Relaxed structures: Rh8Sn

Films of Rh8Sn with (001) faces were cut to different thicknesses. Each has the bulk's composition, and bare surfaces. The in-plane lattice was held at the bulk's, and all atoms relaxed.

Rh8Sn (I4/mmm), relaxed in r2SCAN+D3(BJ):
{"group": "I4/mmm", "cell": {"a": 8.144, "c": 3.846}, "sites": [["Rh", "8h", 0.1713, 0.1713, 0.5], ["Rh", "8i", 0, 0.3368, 0], ["Sn", "2a", 0, 0, 0]]}

The (001) surface of Rh8Sn (I4/mmm), 3.8 Å film, relaxed in r2SCAN:
18
Lattice="8.1795 0 0 0 8.1795 0 0 0 14.9215" pbc="T T F"
Sn 4.09 4.09 6.181
Rh 4.09 1.299 6.593
Rh 1.299 4.09 6.593
Rh 6.881 4.09 6.593
Rh 4.09 6.881 6.593
Rh 1.31 1.31 6.665
Rh 6.869 1.31 6.665
Rh 1.31 6.869 6.665
Rh 6.869 6.869 6.665
Rh 2.791 0 8.329
Rh 5.388 0 8.329
Rh 0 2.791 8.329
Rh 2.779 2.779 8.257
Rh 5.4 2.779 8.257
Rh 0 5.388 8.329
Rh 2.779 5.4 8.257
Rh 5.4 5.4 8.257
Sn 0 0 8.74

The (001) surface of Rh8Sn (I4/mmm), 3.8 Å film, relaxed in PBEsol:
18
Lattice="8.1385 0 0 0 8.1385 0 0 0 14.9215" pbc="T T F"
Sn 4.069 4.069 6.183
Rh 4.069 1.295 6.592
Rh 1.295 4.069 6.592
Rh 6.843 4.069 6.592
Rh 4.069 6.843 6.592
Rh 1.309 1.309 6.663
Rh 6.83 1.309 6.663
Rh 1.309 6.83 6.663
Rh 6.83 6.83 6.663
Rh 2.774 0 8.33
Rh 5.364 0 8.33
Rh 0 2.774 8.33
Rh 2.76 2.76 8.259
Rh 5.378 2.76 8.259
Rh 0 5.364 8.33
Rh 2.76 5.378 8.259
Rh 5.378 5.378 8.259
Sn 0 0 8.738

The (001) surface of Rh8Sn (I4/mmm), 3.8 Å film, relaxed in r2SCAN+D3(BJ):
18
Lattice="8.1437 0 0 0 8.1437 0 0 0 14.9215" pbc="T T F"
Sn 4.072 4.072 6.179
Rh 4.072 1.296 6.587
Rh 1.296 4.072 6.587
Rh 6.848 4.072 6.587
Rh 4.072 6.848 6.587
Rh 1.306 1.306 6.654
Rh 6.837 1.306 6.654
Rh 1.306 6.837 6.654
Rh 6.837 6.837 6.654
Rh 2.776 0 8.334
Rh 5.368 0 8.334
Rh 0 2.776 8.334
Rh 2.765 2.765 8.268
Rh 5.378 2.765 8.268
Rh 0 5.368 8.334
Rh 2.765 5.378 8.268
Rh 5.378 5.378 8.268
Sn 0 0 8.742

The (001) surface of Rh8Sn (I4/mmm), 5.8 Å film, relaxed in r2SCAN:
27
Lattice="8.1795 0 0 0 8.1795 0 0 0 16.8431" pbc="T T F"
Sn 4.09 4.09 6.269
Rh 4.09 1.319 6.605
Rh 1.37 1.37 6.6
Rh 6.81 1.37 6.6
Rh 1.319 4.09 6.605
Rh 6.86 4.09 6.605
Rh 1.37 6.81 6.6
Rh 6.81 6.81 6.6
Rh 4.09 6.86 6.605
Sn 0 0 8.422
Rh 2.742 0 8.422
Rh 5.438 0 8.422
Rh 0 2.742 8.422
Rh 2.755 2.755 8.422
Rh 5.424 2.755 8.422
Rh 0 5.438 8.422
Rh 2.755 5.424 8.422
Rh 5.424 5.424 8.422
Rh 4.09 1.319 10.238
Rh 1.37 1.37 10.243
Rh 6.81 1.37 10.243
Rh 1.319 4.09 10.238
Rh 6.86 4.09 10.238
Rh 1.37 6.81 10.243
Rh 6.81 6.81 10.243
Rh 4.09 6.86 10.238
Sn 4.09 4.09 10.574

The (001) surface of Rh8Sn (I4/mmm), 5.8 Å film, relaxed in PBEsol:
27
Lattice="8.1385 0 0 0 8.1385 0 0 0 16.8431" pbc="T T F"
Sn 4.069 4.069 6.277
Rh 4.069 1.312 6.612
Rh 1.367 1.367 6.603
Rh 6.771 1.367 6.603
Rh 1.312 4.069 6.612
Rh 6.827 4.069 6.612
Rh 1.367 6.771 6.603
Rh 4.069 6.827 6.612
Rh 6.771 6.771 6.603
Sn 0 0 8.422
Rh 2.729 0 8.422
Rh 5.409 0 8.422
Rh 0 2.729 8.422
Rh 2.731 2.731 8.422
Rh 5.407 2.731 8.422
Rh 0 5.409 8.422
Rh 2.731 5.407 8.422
Rh 5.407 5.407 8.422
Rh 4.069 1.312 10.231
Rh 1.367 1.367 10.24
Rh 6.771 1.367 10.24
Rh 1.312 4.069 10.231
Rh 6.827 4.069 10.231
Rh 1.367 6.771 10.24
Rh 4.069 6.827 10.231
Rh 6.771 6.771 10.24
Sn 4.069 4.069 10.566

The (001) surface of Rh8Sn (I4/mmm), 5.8 Å film, relaxed in r2SCAN+D3(BJ):
27
Lattice="8.1437 0 0 0 8.1437 0 0 0 16.8431" pbc="T T F"
Sn 4.072 4.072 6.264
Rh 4.072 1.314 6.599
Rh 1.363 1.363 6.591
Rh 6.781 1.363 6.591
Rh 1.314 4.072 6.599
Rh 6.83 4.072 6.599
Rh 1.363 6.781 6.591
Rh 4.072 6.83 6.599
Rh 6.781 6.781 6.591
Sn 0 0 8.422
Rh 2.728 0 8.422
Rh 5.416 0 8.422
Rh 0 2.728 8.422
Rh 2.742 2.742 8.422
Rh 5.402 2.742 8.422
Rh 0 5.416 8.422
Rh 2.742 5.402 8.422
Rh 5.402 5.402 8.422
Rh 4.072 1.314 10.244
Rh 1.314 4.072 10.244
Rh 6.83 4.072 10.244
Rh 4.072 6.83 10.244
Rh 1.363 1.363 10.252
Rh 6.781 1.363 10.252
Rh 1.363 6.781 10.252
Rh 6.781 6.781 10.252
Sn 4.072 4.072 10.579

The (001) surface of Rh8Sn (I4/mmm), 7.7 Å film, relaxed in r2SCAN:
36
Lattice="8.1795 0 0 0 8.1795 0 0 0 18.7646" pbc="T T F"
Sn 4.09 4.09 6.312
Rh 4.09 1.302 6.6
Rh 1.368 1.368 6.581
Rh 6.811 1.368 6.581
Rh 1.302 4.09 6.6
Rh 6.877 4.09 6.6
Rh 1.368 6.811 6.581
Rh 6.811 6.811 6.581
Rh 4.09 6.877 6.6
Sn 0 0 8.429
Rh 2.742 0 8.433
Rh 5.437 0 8.433
Rh 0 2.742 8.433
Rh 2.708 2.708 8.372
Rh 5.472 2.708 8.372
Rh 0 5.437 8.433
Rh 2.708 5.472 8.372
Rh 5.472 5.472 8.372
Rh 4.09 1.348 10.332
Rh 1.348 4.09 10.332
Sn 4.09 4.09 10.336
Rh 6.832 4.09 10.332
Rh 4.09 6.832 10.332
Rh 1.382 1.382 10.393
Rh 6.797 1.382 10.393
Rh 1.382 6.797 10.393
Rh 6.797 6.797 10.393
Rh 2.788 0 12.165
Rh 5.392 0 12.165
Rh 2.721 2.721 12.184
Rh 5.458 2.721 12.184
Rh 0 2.788 12.165
Rh 0 5.392 12.165
Rh 2.721 5.458 12.184
Rh 5.458 5.458 12.184
Sn 0 0 12.453

The (001) surface of Rh8Sn (I4/mmm), 7.7 Å film, relaxed in PBEsol:
36
Lattice="8.1385 0 0 0 8.1385 0 0 0 18.7646" pbc="T T F"
Sn 4.069 4.069 6.314
Rh 4.069 1.3 6.613
Rh 1.364 1.364 6.59
Rh 6.775 1.364 6.59
Rh 1.3 4.069 6.613
Rh 6.839 4.069 6.613
Rh 1.364 6.775 6.59
Rh 4.069 6.839 6.613
Rh 6.775 6.775 6.59
Sn 0 0 8.437
Rh 2.733 0 8.434
Rh 5.406 0 8.434
Rh 0 2.733 8.434
Rh 2.688 2.688 8.383
Rh 5.451 2.688 8.383
Rh 0 5.406 8.434
Rh 2.688 5.451 8.383
Rh 5.451 5.451 8.383
Rh 4.069 1.336 10.33
Rh 1.336 4.069 10.33
Sn 4.069 4.069 10.328
Rh 6.802 4.069 10.33
Rh 4.069 6.802 10.33
Rh 1.382 1.382 10.381
Rh 6.757 1.382 10.381
Rh 1.382 6.757 10.381
Rh 6.757 6.757 10.381
Rh 2.769 0 12.152
Rh 5.369 0 12.152
Rh 2.706 2.706 12.174
Rh 5.433 2.706 12.174
Rh 0 2.769 12.152
Rh 0 5.369 12.152
Rh 2.706 5.433 12.174
Rh 5.433 5.433 12.174
Sn 0 0 12.45

The (001) surface of Rh8Sn (I4/mmm), 7.7 Å film, relaxed in r2SCAN+D3(BJ):
36
Lattice="8.1437 0 0 0 8.1437 0 0 0 18.7646" pbc="T T F"
Sn 4.072 4.072 6.305
Rh 4.072 1.298 6.596
Rh 1.363 1.363 6.575
Rh 6.781 1.363 6.575
Rh 1.298 4.072 6.596
Rh 6.845 4.072 6.596
Rh 1.363 6.781 6.575
Rh 4.072 6.845 6.596
Rh 6.781 6.781 6.575
Sn 0 0 8.428
Rh 2.729 0 8.434
Rh 5.414 0 8.434
Rh 0 2.729 8.434
Rh 2.697 2.697 8.375
Rh 5.447 2.697 8.375
Rh 0 5.414 8.434
Rh 2.697 5.447 8.375
Rh 5.447 5.447 8.375
Rh 4.072 1.342 10.33
Rh 1.342 4.072 10.33
Sn 4.072 4.072 10.337
Rh 6.801 4.072 10.33
Rh 4.072 6.801 10.33
Rh 1.375 1.375 10.39
Rh 6.768 1.375 10.39
Rh 1.375 6.768 10.39
Rh 6.768 6.768 10.39
Rh 2.773 0 12.169
Rh 5.37 0 12.169
Rh 2.709 2.709 12.19
Rh 5.435 2.709 12.19
Rh 0 2.773 12.169
Rh 0 5.37 12.169
Rh 2.709 5.435 12.19
Rh 5.435 5.435 12.19
Sn 0 0 12.46
